Crystal record: Sn3PO4H3 (R3)

Sn3PO4H3 was modelled from Sn3PO4F3 (R3) by replacing F by H.

PBE: plane-wave DFT (GPAW), gave the structure
HSE06@PBE: hybrid DFT (GPAW), at the PBE geometry
SevenNet-l3i5: machine-learned potential, relaxed for itself

Computing times, on virtual CPUs of a shared server
Method | k-points | One run
PBE (GPAW) | 6×6×6 | 3.8 min on 6 CPUs
TPSS (VASP) | 6×6×6 | not given
HSE06@PBE (GPAW) | 4×4×4 | 6.9 min on 8 CPUs
SevenNet-l3i5 | n/a | 1.1 s on 1 CPU
One run is the wall time to compute the 11-atom cell from scratch, at fixed geometry with those k-points, plus any analysis of its bands, orbitals and charges, which differs between methods.

The HSE06@PBE k-mesh misses a band edge, which was reached by a step of 0.13 eV along the PBE bands. The formation energy's elemental references include orthorhombic P. In PBE, the conduction edge lies off the points of symmetry and was only roughly located, which at times puts the electron mass 10% or more off.

data_Sn3PO4H3
_symmetry_space_group_name_H-M 'R3'
_symmetry_Int_Tables_number 146
_cell_length_a 11.651
_cell_length_b 11.651
_cell_length_c 4.81
_cell_angle_alpha 90
_cell_angle_beta 90
_cell_angle_gamma 120
loop_
_atom_site_label
_atom_site_fract_x
_atom_site_fract_y
_atom_site_fract_z
O1 0 0 0.3241
O2 0.6512 0.1987 0.2282
H1 0.0598 0.6132 0.076
P1 0 0 0.9971
Sn1 0.2217 0.4229 0.1884

Sn has 2 H at 1.88 to 2.03 and 1 O at 2.16 Å; P has 4 O at 1.57 Å.

Property | Method and value
Band gap (eV) | PBE gives 2.20, HSE06@PBE gives 2.83
Formation energy (eV/atom) | PBE gives −0.928, SevenNet-l3i5 gives −0.882
Volume per atom (Å³) | PBE gives 17.13, SevenNet-l3i5 gives 15.86
Bulk modulus (GPa) | SevenNet-l3i5 gives 20
Harmonic-mean electron mass (m_e) | PBE gives 0.703

In PBE the gap is indirect; the valence edge is mainly Sn s and Sn p; the conduction edge is mainly Sn p.

At 0 K, local-orbital vdW-DF-cx in the program SIESTA finds no imaginary vibration at the zone centre.